Crystal record: Ca4Cu4Sb3As (I4mm)

This crystal was modelled from CaCuAs (P4/nmm) by replacing 75% of the As by Sb in an ordered pattern.

We optimised the atoms and lattice with plane-wave r2SCAN, keeping the symmetry. For comparison we relaxed it with the hybrid HSE06, PBEsol and the machine-learned potential SevenNet-l3i5.

Computing times, on virtual CPUs of a shared AMD EPYC server
Method | k-points | One run
r2SCAN | 6×6×6 | 2.2 min on 1 CPU
PBEsol | 6×6×6 | 72 s on 1 CPU
r2SCAN+SOC | 6×6×6 | 2.9 min on 2 CPUs
HSE06 | 6×6×6 | 79 s on 12 CPUs
SevenNet-l3i5 | n/a | under 1 s on 1 CPU
One run is the wall time to compute the 12-atom cell from scratch, at fixed geometry with those k-points, plus any analysis of its bands, orbitals and charges, which differs between methods.

HSE06 tends to make a metal's bands too wide and its moments too large, so a GGA is often nearer to measurement. The density of states is a broadened average over interpolated bands, and can be 20% or more from the value at the Fermi level itself.

Formation energy (eV/atom): r2SCAN gives −0.761, HSE06 gives −0.786, PBEsol gives −0.676, SevenNet-l3i5 gives −0.666
Volume per atom (Å³): r2SCAN gives 22.10, HSE06 gives 22.40, PBEsol gives 21.36, SevenNet-l3i5 gives 22.58
Bulk modulus (GPa): PBEsol gives 60, SevenNet-l3i5 gives 42
Density of states within 0.4 eV of E_F (states/eV per atom): r2SCAN gives 0.10, HSE06 gives 0.05, PBEsol gives 0.16
Shear modulus (GPa): PBEsol gives 34, SevenNet-l3i5 gives 18
Debye temperature from elasticity (K): PBEsol gives 297, SevenNet-l3i5 gives 221

It has no band gap in r2SCAN. It has none in HSE06 either.

At 0 K, r2SCAN finds no imaginary vibration at the zone centre. Its r2SCAN energy of mixing from CaCuAs and CaCuSb in the P4/nmm structure is +4 meV/atom.

The crystal is tetragonal, I4mm (No. 107), with a = 6.208 Å, c = 13.763 Å. Its sites are Ca 4b (0, 1/2, 0.4020), 2a (0, 0, 0.6028), 2a (0, 0, 0.0833); Cu 8c (0.216, 0.216, 0.2520); Sb 4b (0, 1/2, 0.1384), 2a (0, 0, 0.8514); As 2a (0, 0, 0.3738).